Relaxed structures: YPd4Zn8

One point defect at a time was put into YPd4Zn8: Zn vacancy (site 1 of 4); Zn vacancy (site 2 of 4); Pd vacancy (site 2 of 2). The perfect cell has 26 atoms. Its lattice was held, and the atoms relaxed.

YPd4Zn8 (C2/m), relaxed in r2SCAN+rVV10:
{"group": "C2/m", "cell": {"a": 10.16, "b": 8.645, "c": 5.389, "beta": 121.81}, "sites": [["Pd", "4e", 0.25, 0.25, 0], ["Pd", "4f", 0.25, 0.25, 0.5], ["Y", "2a", 0, 0, 0], ["Zn", "4g", 0, 0.3491, 0], ["Zn", "4h", 0, 0.2186, 0.5], ["Zn", "4i", 0.1509, 0.5, 0.6514], ["Zn", "4i", 0.2177, 0, 0.7168]]}

A neutral Zn vacancy (site 1 of 4) in YPd4Zn8 (C2/m), 26-atom cell, relaxed in r2SCAN:
25
Lattice="4.3407 4.3309 2.698 -4.3407 4.3309 2.698 4.3407 -4.3525 8.1289" pbc="T T T"
Zn 1.971 0.021 2.668
Zn -0.033 1.868 2.733
Zn -1.354 4.331 2.698
Zn 1.247 4.331 2.698
Y 4.311 4.331 2.698
Pd 2.157 2.206 4.044
Pd 2.144 6.448 4.047
Y 0.493 -0.011 5.413
Zn 4.279 2.381 5.431
Zn -0.058 2.979 5.407
Zn -0.038 5.627 5.397
Zn 2.416 4.317 5.454
Pd 2.083 6.5 6.747
Pd 2.11 2.142 6.77
Pd 6.451 2.168 6.755
Zn 4.303 -1.317 8.128
Zn 4.283 1.331 8.118
Zn -0.062 1.929 8.094
Zn 1.629 4.32 8.111
Zn 1.971 -0.043 8.159
Pd 6.485 -2.138 9.478
Pd 2.083 2.14 9.476
Pd 6.497 2.103 9.481
Zn 4.308 2.442 10.792
Zn 2.416 4.323 10.769

A neutral Zn vacancy (site 1 of 4) in YPd4Zn8 (C2/m), 26-atom cell, relaxed in PBEsol:
25
Lattice="4.3187 4.3104 2.6786 -4.3187 4.3104 2.6786 4.3187 -4.3289 8.0655" pbc="T T T"
Zn 1.946 0.019 2.65
Zn -0.03 1.854 2.707
Zn -1.357 4.31 2.679
Zn 1.244 4.31 2.679
Y 4.284 4.31 2.679
Pd 2.143 2.189 4.015
Pd 2.135 6.42 4.018
Y 0.472 -0.009 5.372
Zn 4.261 2.36 5.386
Zn -0.052 2.964 5.364
Zn 2.42 4.295 5.41
Zn -0.035 5.608 5.356
Pd 2.103 2.129 6.716
Pd 6.422 2.163 6.707
Pd 2.084 6.469 6.698
Zn -0.058 1.932 8.037
Zn 4.284 -1.316 8.067
Zn 1.946 -0.037 8.094
Zn 4.267 1.328 8.058
Zn 1.589 4.301 8.051
Pd 6.453 -2.128 9.405
Pd 2.084 2.133 9.404
Pd 6.462 2.103 9.407
Zn 4.289 2.438 10.715
Zn 2.42 4.308 10.692

A neutral Zn vacancy (site 1 of 4) in YPd4Zn8 (C2/m), 26-atom cell, relaxed in r2SCAN+rVV10:
25
Lattice="4.3223 4.3119 2.686 -4.3223 4.3119 2.686 4.3223 -4.3334 8.0927" pbc="T T T"
Zn 1.955 0.019 2.657
Zn -0.03 1.858 2.72
Zn -1.343 4.312 2.686
Zn 1.241 4.312 2.686
Y 4.293 4.312 2.686
Pd 2.151 2.191 4.027
Pd 2.137 6.421 4.029
Y 0.46 -0.011 5.389
Zn 4.265 2.367 5.406
Zn -0.053 2.972 5.379
Zn 2.416 4.296 5.429
Zn -0.035 5.597 5.37
Pd 2.107 2.131 6.739
Pd 6.429 2.159 6.726
Pd 2.08 6.468 6.718
Zn 4.288 -1.307 8.095
Zn 1.955 -0.04 8.121
Zn 4.27 1.318 8.086
Zn -0.057 1.923 8.059
Zn 1.58 4.301 8.075
Pd 6.459 -2.13 9.436
Pd 2.08 2.134 9.433
Pd 6.473 2.099 9.438
Zn 4.293 2.432 10.745
Zn 2.416 4.306 10.722

A neutral Zn vacancy (site 2 of 4) in YPd4Zn8 (C2/m), 26-atom cell, relaxed in r2SCAN:
25
Lattice="4.3407 4.3309 2.698 -4.3407 4.3309 2.698 4.3407 -4.3525 8.1289" pbc="T T T"
Zn 0 1.979 2.684
Zn 1.88 -0.017 2.754
Pd -2.104 2.19 4.074
Pd 2.104 2.19 4.074
Pd -2.119 6.432 4.06
Pd 2.119 6.432 4.06
Zn 3.034 -0.056 5.35
Y 0 0.024 5.388
Zn 4.341 2.437 5.366
Zn 0 3.079 5.548
Zn 2.46 4.314 5.452
Zn 0 5.811 5.52
Pd 2.206 2.057 6.756
Zn 1.306 4.275 8.048
Zn 1.9 -0.097 8.113
Zn 4.341 1.26 8.066
Zn 0 1.947 8.126
Y 4.341 -3.948 8.166
Pd 2.229 2.085 9.444
Pd 6.452 2.085 9.444
Pd 2.135 6.388 9.454
Zn 3 -0.07 10.76
Zn 5.682 -0.07 10.76
Zn 4.341 2.383 10.844
Zn 2.441 4.234 10.811

A neutral Zn vacancy (site 2 of 4) in YPd4Zn8 (C2/m), 26-atom cell, relaxed in PBEsol:
25
Lattice="4.3187 4.3104 2.6786 -4.3187 4.3104 2.6786 4.3187 -4.3289 8.0655" pbc="T T T"
Zn 1.865 -0.022 2.708
Zn 0 1.954 2.674
Zn -1.338 4.269 2.652
Zn 1.338 4.269 2.652
Pd -2.112 2.146 4.042
Pd 2.112 2.146 4.042
Pd -2.133 6.422 4.026
Pd 2.133 6.422 4.026
Y 0 -0.004 5.345
Zn 4.319 2.418 5.323
Zn 3.011 -0.051 5.352
Zn 0 3.039 5.438
Zn 2.454 4.288 5.387
Zn 0 5.788 5.429
Pd 2.183 2.08 6.708
Zn 1.888 -0.08 8.05
Zn 4.319 1.231 8.002
Zn 1.308 4.259 8.03
Y 4.319 -3.917 8.091
Zn 0 1.933 8.063
Pd 2.222 2.081 9.377
Pd 6.415 2.081 9.377
Pd 2.135 6.391 9.387
Zn 2.43 4.231 10.728
Zn 4.319 2.395 10.775

A neutral Zn vacancy (site 2 of 4) in YPd4Zn8 (C2/m), 26-atom cell, relaxed in r2SCAN+rVV10:
25
Lattice="4.3223 4.3119 2.686 -4.3223 4.3119 2.686 4.3223 -4.3334 8.0927" pbc="T T T"
Zn 1.871 -0.012 2.747
Zn 0 1.965 2.67
Pd -2.111 6.406 4.041
Pd 2.111 6.406 4.041
Pd -2.093 2.191 4.055
Pd 2.093 2.191 4.055
Zn 3.025 -0.053 5.315
Zn 4.322 2.433 5.336
Y 0 0.005 5.368
Zn 2.451 4.3 5.433
Zn 0 3.063 5.53
Zn 0 5.767 5.497
Pd 2.207 2.047 6.726
Zn 4.322 1.218 8.046
Zn 1.297 4.259 8.001
Y 4.322 -3.95 8.13
Zn 1.888 -0.09 8.083
Zn 0 1.93 8.083
Pd 2.213 2.089 9.403
Pd 6.432 2.089 9.403
Pd 2.116 6.359 9.412
Zn 2.996 -0.062 10.705
Zn 5.649 -0.062 10.705
Zn 4.322 2.382 10.796
Zn 2.434 4.222 10.769

A neutral Pd vacancy (site 2 of 2) in YPd4Zn8 (C2/m), 26-atom cell, relaxed in r2SCAN:
25
Lattice="4.3407 4.3309 2.698 -4.3407 4.3309 2.698 4.3407 -4.3525 8.1289" pbc="T T T"
Zn 1.928 -0.009 2.717
Zn -0.002 1.846 2.671
Y 4.301 4.286 2.688
Pd -2.17 2.16 4.056
Pd 2.17 2.16 4.056
Y 0.04 0.034 5.423
Zn 4.342 2.475 5.44
Zn 0.035 3.031 5.381
Zn 2.413 4.33 5.394
Zn -0.035 5.62 5.428
Zn 3.061 0.017 5.524
Pd 2.17 -2.182 6.771
Pd -2.067 2.146 6.762
Pd 2.198 2.214 6.873
Zn 4.394 1.299 8.035
Zn 4.287 -1.331 8.205
Zn 1.89 0.057 8.182
Zn 1.35 4.34 8.175
Zn 0.092 1.965 8.271
Zn 5.621 -0.049 10.716
Zn 4.249 2.334 10.667
Zn 2.99 -0.041 10.763
Zn 2.451 4.242 10.757
Pd 2.143 2.084 12.065
Pd 6.408 2.153 12.176

A neutral Pd vacancy (site 2 of 2) in YPd4Zn8 (C2/m), 26-atom cell, relaxed in PBEsol:
25
Lattice="4.3187 4.3104 2.6786 -4.3187 4.3104 2.6786 4.3187 -4.3289 8.0655" pbc="T T T"
Zn 1.905 -0.008 2.695
Zn -0.002 1.841 2.654
Y 4.282 4.263 2.666
Pd -2.159 2.151 4.025
Pd 2.159 2.151 4.025
Y 0.036 0.038 5.384
Zn 3.034 0.008 5.44
Zn 4.321 2.46 5.397
Zn 0.034 3.012 5.363
Zn 2.413 4.309 5.355
Zn -0.034 5.6 5.367
Pd 2.159 -2.169 6.719
Pd -2.073 2.129 6.711
Pd 2.19 2.19 6.81
Zn 4.36 1.304 8.006
Zn 4.277 -1.332 8.11
Zn 1.889 0.06 8.129
Zn 1.343 4.311 8.089
Zn 0.088 1.939 8.199
Zn 4.23 2.343 10.596
Zn 2.976 -0.028 10.705
Zn 5.603 -0.036 10.676
Zn 2.43 4.222 10.666
Pd 2.128 2.092 11.985
Pd 6.392 2.153 12.084

A neutral Pd vacancy (site 2 of 2) in YPd4Zn8 (C2/m), 26-atom cell, relaxed in r2SCAN+rVV10:
25
Lattice="4.3223 4.3119 2.686 -4.3223 4.3119 2.686 4.3223 -4.3334 8.0927" pbc="T T T"
Zn 1.916 -0.008 2.701
Zn -0.004 1.838 2.657
Y 4.277 4.266 2.675
Pd -2.161 2.151 4.038
Pd 2.161 2.151 4.038
Y 0.046 0.035 5.4
Zn 4.326 2.464 5.419
Zn 0.036 3.02 5.357
Zn 2.407 4.309 5.374
Zn -0.036 5.593 5.404
Zn 3.056 0.019 5.503
Pd 2.161 -2.172 6.741
Pd -2.054 2.145 6.735
Pd 2.188 2.204 6.844
Zn 4.375 1.29 8.002
Zn 1.347 4.322 8.147
Zn 4.27 -1.322 8.166
Zn 1.88 0.057 8.153
Zn 0.097 1.955 8.244
Zn 4.226 2.325 10.61
Zn 5.589 -0.051 10.665
Zn 2.975 -0.042 10.707
Zn 2.442 4.223 10.701
Pd 2.135 2.076 12.01
Pd 6.376 2.135 12.119
